Relaxed structures: RhCo2

A uniaxial stress strained RhCo2 along [0001]. Positive strain is tensile. The atoms and the rest of the lattice relaxed, so that the only stress is the imposed one.

RhCo2 (P-6m2), -2% uniaxial strain along [0001], spin-polarized, relaxed in PBE (VASP):
{"group": "P-6m2", "cell": {"a": 2.626, "c": 24.322}, "sites": [["Co", "1c", "1/3", "2/3", 0], ["Co", "1d", "1/3", "2/3", 0.5], ["Co", "2h", "1/3", "2/3", 0.1719], ["Co", "2i", "2/3", "1/3", 0.2496], ["Co", "2i", "2/3", "1/3", 0.4215], ["Rh", "2h", "1/3", "2/3", 0.3357], ["Rh", "2i", "2/3", "1/3", 0.0855]]}

RhCo2 (P-6m2), -1% uniaxial strain along [0001], spin-polarized, relaxed in PBE (VASP):
{"group": "P-6m2", "cell": {"a": 2.62, "c": 24.57}, "sites": [["Co", "1c", "1/3", "2/3", 0], ["Co", "1d", "1/3", "2/3", 0.5], ["Co", "2h", "1/3", "2/3", 0.1718], ["Co", "2i", "2/3", "1/3", 0.2495], ["Co", "2i", "2/3", "1/3", 0.4214], ["Rh", "2h", "1/3", "2/3", 0.3357], ["Rh", "2i", "2/3", "1/3", 0.0854]]}

RhCo2 (P-6m2), +1% uniaxial strain along [0001], spin-polarized, relaxed in PBE (VASP):
{"group": "P-6m2", "cell": {"a": 2.608, "c": 25.067}, "sites": [["Co", "1c", "1/3", "2/3", 0], ["Co", "1d", "1/3", "2/3", 0.5], ["Co", "2h", "1/3", "2/3", 0.1717], ["Co", "2i", "2/3", "1/3", 0.2494], ["Co", "2i", "2/3", "1/3", 0.4212], ["Rh", "2h", "1/3", "2/3", 0.3356], ["Rh", "2i", "2/3", "1/3", 0.0853]]}

RhCo2 (P-6m2), +2% uniaxial strain along [0001], spin-polarized, relaxed in PBE (VASP):
{"group": "P-6m2", "cell": {"a": 2.603, "c": 25.315}, "sites": [["Co", "1c", "1/3", "2/3", 0], ["Co", "1d", "1/3", "2/3", 0.5], ["Co", "2h", "1/3", "2/3", 0.1717], ["Co", "2i", "2/3", "1/3", 0.2493], ["Co", "2i", "2/3", "1/3", 0.4211], ["Rh", "2h", "1/3", "2/3", 0.3356], ["Rh", "2i", "2/3", "1/3", 0.0852]]}

RhCo2 (P-6m2), +2% uniaxial strain along [0001], other dimensions held, spin-polarized, relaxed in PBE (VASP):
{"group": "P-6m2", "cell": {"a": 2.614, "c": 25.315}, "sites": [["Co", "1c", "1/3", "2/3", 0], ["Co", "1d", "1/3", "2/3", 0.5], ["Co", "2h", "1/3", "2/3", 0.1717], ["Co", "2i", "2/3", "1/3", 0.2494], ["Co", "2i", "2/3", "1/3", 0.4211], ["Rh", "2h", "1/3", "2/3", 0.3356], ["Rh", "2i", "2/3", "1/3", 0.0852]]}
